Monoclinic V3MoSe6Te2 from first principles

V3MoSe6Te2 was modelled from W3MoSe6Te2 (Pm; itself made from WSe2 by substitution) by replacing W by V.

The geometry is from rev-vdW-DF2 (VASP, 500 eV cutoff) under symmetry constraints.

Computing times, on virtual CPUs of a shared server
Method | k-points | One run
rev-vdW-DF2 (VASP) | 5×9×2 | 9.1 min on 16 CPUs
One run is the wall time to compute the 12-atom cell from scratch, at fixed geometry with those k-points, plus any analysis of its bands, orbitals and charges, which differs between methods.

The density of states is a broadened average over interpolated bands, and can be 20% or more from the value at the Fermi level itself. The spins were started parallel, and another order may lie lower.

The crystal is monoclinic (Pm). Its primitive cell in extended XYZ format, in Å:
12
Lattice="5.8551 0 0.0188 0 3.3759 0 0.0385 0 12.9739" pbc="T T T"
Se 4.864 1.688 11.391
Se 0.982 1.688 4.88
Se 4.874 1.688 8.18
Se 0.992 1.688 1.7
Se 2.016 0 11.361
Se 3.907 0 4.821
Mo 0.971 1.688 9.784
Te 2.014 0 7.931
Te 3.919 0 1.478
V 4.926 1.688 3.329
V 3.968 0 9.798
V 1.929 0 3.306

Property | rev-vdW-DF2
Formation energy (eV/atom) | −0.586
Spin moment per atom (μB) | 0.14
Volume per atom (Å³) | 21.37
Density of states within 0.4 eV of E_F (states/eV per atom) | 0.57

It has no band gap in rev-vdW-DF2, and the states at the Fermi level are mainly V d.